Relaxed structures: Fe3Sn

Biaxial strain was applied to Fe3Sn in the (10-10) plane. Positive strain is tensile. The atoms and the rest of the lattice relaxed, so that the only stress is the imposed one.

Fe3Sn (P63/mmc), spin-polarized, relaxed in HSEsol (doubtful):
{"group": "P6_3/mmc", "cell": {"a": 5.498, "c": 4.332}, "sites": [["Fe", "6h", 0.1501, 0.3002, 0.75], ["Sn", "2c", "1/3", "2/3", 0.25]]}

Fe3Sn (P63/mmc), -0.5% biaxial strain in the (10-10) plane, spin-polarized, relaxed in PBEsol:
{"group": "Cmcm", "cell": {"a": 5.324, "b": 9.316, "c": 4.232}, "sites": [["Fe", "4c", 0, 0.1517, 0.25], ["Fe", "8g", 0.2286, 0.0755, 0.75], ["Sn", "4c", 0, 0.3324, 0.75]]}

Fe3Sn (P63/mmc), -0.5% biaxial strain in the (10-10) plane, spin-polarized, relaxed in r2SCAN:
{"group": "Cmcm", "cell": {"a": 5.453, "b": 9.532, "c": 4.329}, "sites": [["Fe", "4c", 0, 0.1505, 0.25], ["Fe", "8g", 0.2265, 0.0748, 0.75], ["Sn", "4c", 0, 0.3325, 0.75]]}

Fe3Sn (P63/mmc), -0.5% biaxial strain in the (10-10) plane, spin-polarized, relaxed in HSEsol (doubtful):
{"group": "Cmcm", "cell": {"a": 5.468, "b": 9.585, "c": 4.309}, "sites": [["Fe", "4c", 0, 0.1514, 0.25], ["Fe", "8g", 0.2249, 0.074, 0.75], ["Sn", "4c", 0, 0.3327, 0.75]]}

Fe3Sn (P63/mmc), -0.5% biaxial strain in the (10-10) plane, spin-polarized, relaxed in HSE06 (doubtful):
{"group": "Cmcm", "cell": {"a": 5.581, "b": 9.771, "c": 4.321}, "sites": [["Fe", "4c", 0, 0.15, 0.25], ["Fe", "8g", 0.2242, 0.0739, 0.75], ["Sn", "4c", 0, 0.3327, 0.75]]}

Fe3Sn (P63/mmc), +0.5% biaxial strain in the (10-10) plane, spin-polarized, relaxed in PBEsol:
{"group": "Cmcm", "cell": {"a": 5.378, "b": 9.224, "c": 4.275}, "sites": [["Fe", "4c", 0, 0.1522, 0.25], ["Fe", "8g", 0.2273, 0.0765, 0.75], ["Sn", "4c", 0, 0.3343, 0.75]]}

Fe3Sn (P63/mmc), +0.5% biaxial strain in the (10-10) plane, spin-polarized, relaxed in r2SCAN:
{"group": "Cmcm", "cell": {"a": 5.508, "b": 9.455, "c": 4.373}, "sites": [["Fe", "4c", 0, 0.1506, 0.25], ["Fe", "8g", 0.2252, 0.0758, 0.75], ["Sn", "4c", 0, 0.3342, 0.75]]}

Fe3Sn (P63/mmc), +0.5% biaxial strain in the (10-10) plane, spin-polarized, relaxed in HSEsol (doubtful):
{"group": "Cmcm", "cell": {"a": 5.523, "b": 9.474, "c": 4.352}, "sites": [["Fe", "4c", 0, 0.1495, 0.25], ["Fe", "8g", 0.2249, 0.0759, 0.75], ["Sn", "4c", 0, 0.3341, 0.75]]}

Fe3Sn (P63/mmc), +0.5% biaxial strain in the (10-10) plane, spin-polarized, relaxed in HSE06 (doubtful):
{"group": "Cmcm", "cell": {"a": 5.637, "b": 9.612, "c": 4.364}, "sites": [["Fe", "4c", 0, 0.1462, 0.25], ["Fe", "8g", 0.2257, 0.0762, 0.75], ["Sn", "4c", 0, 0.3336, 0.75]]}

Fe3Sn (P63/mmc), +1% biaxial strain in the (10-10) plane, spin-polarized, relaxed in PBEsol:
{"group": "Cmcm", "cell": {"a": 5.405, "b": 9.181, "c": 4.296}, "sites": [["Fe", "4c", 0, 0.1523, 0.25], ["Fe", "8g", 0.2267, 0.0769, 0.75], ["Sn", "4c", 0, 0.3352, 0.75]]}

Fe3Sn (P63/mmc), +1% biaxial strain in the (10-10) plane, spin-polarized, relaxed in r2SCAN:
{"group": "Cmcm", "cell": {"a": 5.536, "b": 9.42, "c": 4.394}, "sites": [["Fe", "4c", 0, 0.1505, 0.25], ["Fe", "8g", 0.2246, 0.0763, 0.75], ["Sn", "4c", 0, 0.335, 0.75]]}

Fe3Sn (P63/mmc), +1% biaxial strain in the (10-10) plane, spin-polarized, relaxed in HSEsol (doubtful):
{"group": "Cmcm", "cell": {"a": 5.551, "b": 9.433, "c": 4.374}, "sites": [["Fe", "4c", 0, 0.1488, 0.25], ["Fe", "8g", 0.2247, 0.0767, 0.75], ["Sn", "4c", 0, 0.3349, 0.75]]}

Fe3Sn (P63/mmc), +1% biaxial strain in the (10-10) plane, spin-polarized, relaxed in HSE06 (doubtful):
{"group": "Cmcm", "cell": {"a": 5.665, "b": 9.564, "c": 4.386}, "sites": [["Fe", "4c", 0, 0.1458, 0.25], ["Fe", "8g", 0.2254, 0.0772, 0.75], ["Sn", "4c", 0, 0.3346, 0.75]]}

Fe3Sn (P63/mmc), +1% biaxial strain in the (10-10) plane, other dimensions held, spin-polarized, relaxed in PBEsol:
{"group": "Cmcm", "cell": {"a": 5.405, "b": 9.268, "c": 4.296}, "sites": [["Fe", "4c", 0, 0.1517, 0.25], ["Fe", "8g", 0.2265, 0.0762, 0.75], ["Sn", "4c", 0, 0.3343, 0.75]]}

Fe3Sn (P63/mmc), +1% biaxial strain in the (10-10) plane, other dimensions held, spin-polarized, relaxed in r2SCAN:
{"group": "Cmcm", "cell": {"a": 5.536, "b": 9.493, "c": 4.394}, "sites": [["Fe", "4c", 0, 0.1502, 0.25], ["Fe", "8g", 0.2244, 0.0756, 0.75], ["Sn", "4c", 0, 0.3342, 0.75]]}

Fe3Sn (P63/mmc), +1% biaxial strain in the (10-10) plane, other dimensions held, spin-polarized, relaxed in HSEsol (doubtful):
{"group": "Cmcm", "cell": {"a": 5.551, "b": 9.519, "c": 4.374}, "sites": [["Fe", "4c", 0, 0.149, 0.25], ["Fe", "8g", 0.2243, 0.0756, 0.75], ["Sn", "4c", 0, 0.3341, 0.75]]}

Fe3Sn (P63/mmc), +1% biaxial strain in the (10-10) plane, other dimensions held, spin-polarized, relaxed in HSE06 (doubtful):
{"group": "Cmcm", "cell": {"a": 5.665, "b": 9.716, "c": 4.386}, "sites": [["Fe", "4c", 0, 0.1485, 0.25], ["Fe", "8g", 0.2229, 0.0751, 0.75], ["Sn", "4c", 0, 0.334, 0.75]]}
